Sr2Eu3Ge10 (P-3m1)

The starting structure is Materials Project mp-1218845.

VASP relaxed the atoms and the lattice in PBE+U, with PBE PAW potentials (Ge_d, Sr_sv, Eu), a 520 eV cutoff, Gaussian smearing of 0.1 eV, U = 6 eV on Eu f and 7×7×1 k-points along the computed cell's own vectors. The spins are collinear and spin–orbit coupling is left out, so no moment has an orbital part. An atom's moment is the part within a sphere round it, so the atoms' moments needn't add up to the cell's. In a test, a search of spin orders like the one below ended with antiparallel spins for three in four known antiferromagnets, and with parallel ones for seven in eight ferromagnets.

Computing times, on virtual CPUs of a shared server
Method | k-points | Work | Runs | Total CPU time
PBE+U (VASP) | 7×7×1 | 1 cell of 15 atoms, relaxed | 9 | 19 h
A total includes any relaxation, mostly from another method's geometry, and further runs for band edges, spin states, other properties or references, whose cells and meshes can differ.

The PBE+U formation energy is against the pure elements, each relaxed by the same method, and has no fitted corrections. In a test on known compounds, such values lay typically 0.05 eV per atom from measured enthalpies, and over 0.18 in one case of ten. It doesn't show whether the crystal is stable against other compounds.

Net spin moment of the 15-atom cell: PBE+U gives 7.07 μB
Formation energy: PBE+U gives −0.512 eV/atom
Volume: PBE+U gives 25.50 Å³ per atom

In PBE+U the state given has antiparallel spins that don't cancel, and no gap or one of under 0.1 eV. Its spins started with sizes of 7 μB on Eu. The crystal was first relaxed from a start with parallel spins, and two other patterns of signs were then tried at that geometry. The lower lay 3 meV per atom of Eu below the first state, so it was relaxed in its turn and is the one given. The first had parallel spins, with a net moment of 21.17 μB for this cell. So small a difference leaves the true order open. The relaxation kept the symmetry of the atoms and their starting spins. Any distortions of under 0.02 Å were then averaged out.

The crystal is trigonal, P-3m1 (No. 164), with a = 4.172 Å, c = 25.371 Å. These and the sites are of the conventional cell, and the computed one has 15 atoms.

Element | Site | Position | Spin moment in PBE+U (μB)
Ge | 2d | 2/3, 1/3, 0.3820 | 0.01
Ge | 2d | 1/3, 2/3, 0.4205 | −0.01
Ge | 2d | 1/3, 2/3, 0.2230 | 0.00
Ge | 2d | 1/3, 2/3, 0.0196 | 0.00
Ge | 2d | 2/3, 1/3, 0.1842 | −0.02
Sr | 2c | 0, 0, 0.1021 | 0.00
Eu | 2c | 0, 0, 0.3026 | 6.75
Eu | 1b | 0, 0, 1/2 | −6.75